Computed properties of Na2Co2TeO6 (C2/m)

This crystal was built from Ag2Zn2TeO6 (C2/m) by replacing Zn by Co, then replacing Ag by Na.

Structure relaxed by r2SCAN in the program VASP. Also run on that structure: the hybrid HSE06 (VASP). Relaxed separately: PBEsol (VASP) and the machine-learned potential MACE-MPA-0.

Computing times, on virtual CPUs of a shared AMD EPYC server
Method | k-points | One run
r2SCAN (VASP) | 7×7×5 | not given
PBEsol (VASP) | 7×7×5 | not given
r2SCAN+SOC (VASP) | 7×7×5 | not given
OFR2 (VASP) | 7×7×5 | not given
r2SCAN+rVV10 (VASP) | 7×7×5 | not given
HSE06 (VASP) | 4×4×3 | not given
MACE-MPA-0 | n/a | under 1 s on 1 CPU
PBEsol+DMFT (w2dynamics) | 8×8×6 | 10 min on 8 CPUs
One run is the wall time to compute the 11-atom cell from scratch, at fixed geometry with those k-points, plus any analysis of its bands, orbitals and charges, which differs between methods. DMFT's k-points and times are for primitive cells, which can have fewer atoms, and one run covers its bands and all the iterations of its loop.

The cell's proportions changed by 73% as it relaxed. Spin-orbit coupling is left out of the properties listed below, though the crystal holds Te. Bulk Na2Co2TeO6 was computed with parallel spins. At its relaxed geometry under PBEsol, one antiparallel start ends about 215 meV per magnetic atom higher, and no other order was tried.

data_Na2Co2TeO6
_symmetry_space_group_name_H-M 'C2/m'
_symmetry_Int_Tables_number 12
_cell_length_a 5.486
_cell_length_b 8.645
_cell_length_c 5.72
_cell_angle_alpha 90
_cell_angle_beta 108.49
_cell_angle_gamma 90
loop_
_atom_site_label
_atom_site_fract_x
_atom_site_fract_y
_atom_site_fract_z
O1 0.2214 0 0.2916
O2 0.2842 0.3387 0.3076
Co1 0 0.3543 0.5
Na1 0 0.1897 0
Te1 0 0 0.5

Property | r2SCAN | HSE06 | PBEsol | MACE-MPA-0
Band gap (eV) | 0.43 | 1.15 | 0.09 | n/a
Formation energy (eV/atom) | −1.463 | n/a | −1.227 | n/a
Spin moment per atom (μB) | 0.55 | 0.55 | 0.55 | n/a
Volume per atom (Å³) | 11.69 | n/a | 11.77 | 12.72
Bulk modulus (GPa) | n/a | n/a | n/a | 73

In r2SCAN the valence edge is mainly Co d; the conduction edge is mainly Co d. Dynamical mean-field theory (PBEsol+DMFT in w2dynamics; U = 8.1 eV and J = 0.88 eV on Co d; a static U of 8 eV on O p and 2 eV on Te p) describes the paramagnet at 600 K. Such results depend on U and J, and a gap is typically 0.6 eV off. The paramagnet is an insulator, whose states are 88% Co d just below the gap and 23% just above. It has a gap of about 2.4 eV and unscreened d moments of up to 2.9 μB.

The measured ordered moment of Co is 1.83 μB at 2 K (Dufault et al., 2023; one of 2 reports; it includes the orbital moment), while r2SCAN gives 2.65 μB.

At 0 K, MACE-MPA-0 finds no imaginary vibration in a supercell of 44 atoms.